Relaxed structures: WO3

One point defect at a time was put into WO3: W vacancy; Li interstitial. The perfect cell has 32 atoms. Its lattice was held, and the atoms relaxed.

A neutral W vacancy in WO3 (P-421m), 32-atom cell, relaxed in PBE (VASP):
31
Lattice="0 0 7.8455 0 -7.6502 3.9227 7.6502 0 3.9227" pbc="T T T"
O 1.84 -2.029 2.03
O 1.719 -0.119 3.923
O 1.955 -3.947 3.982
O 3.745 -1.907 3.975
W 1.864 -2.011 4.175
O 5.84 -0.106 4.247
O 2.004 -5.827 5.808
O 5.793 -5.719 5.912
O 5.693 -2.173 5.96
O 1.888 -1.975 5.96
W 2.046 -5.888 7.64
O 7.361 -4.908 7.639
W 5.692 -1.751 7.698
O 1.973 -3.905 7.87
O 3.824 -1.913 7.933
O 1.779 -0.036 7.897
O 3.736 -5.945 7.97
O 7.563 -2.117 7.955
W 1.828 -2.08 8.091
O 6.485 -4.913 8.581
O 5.569 -3.964 8.553
O 1.732 -5.819 9.825
O 5.697 -1.679 9.825
O 5.809 -7.615 11.499
O 3.913 -5.933 11.469
W 2.133 -5.877 11.573
O 7.608 -5.685 11.63
W 5.682 -1.768 11.645
O 5.587 -3.879 11.662
O 7.628 -2.082 11.803
W 5.857 -5.626 12.042

A neutral Li interstitial in WO3 (P-421m), 32-atom cell, relaxed in PBE (VASP):
33
Lattice="0 0 7.8455 0 -7.6502 3.9227 7.6502 0 3.9227" pbc="T T T"
O 1.934 -1.897 1.966
Li 0.057 -1.081 1.962
O 0.059 -5.833 3.933
O 1.897 -3.839 3.914
O 3.882 -2.003 3.924
O 0.063 -1.818 3.861
O 2.038 -0.027 3.912
O 5.725 -0.027 3.935
W 1.986 -1.97 4.097
O 1.965 -5.78 5.853
O 1.954 -1.954 5.909
O 5.83 -1.897 5.881
W 1.973 -5.791 7.65
W 5.777 -1.972 7.724
O 0.054 -5.833 7.837
O 3.882 -5.686 7.846
O 1.896 -3.843 7.834
O 3.882 -2.016 7.846
O 2.043 -0.025 7.813
O 5.868 -3.843 7.859
O 0.05 -1.818 7.909
O 5.721 -0.025 7.88
W 5.791 -5.791 8.043
W 1.987 -1.972 7.969
O 1.966 -5.755 9.771
O 5.799 -5.78 9.839
O 5.81 -1.954 9.784
W 1.973 -5.788 11.564
W 5.778 -1.97 11.596
O 3.882 -5.683 11.769
O 5.867 -3.839 11.779
W 5.791 -5.788 11.975
O 5.797 -5.755 13.767
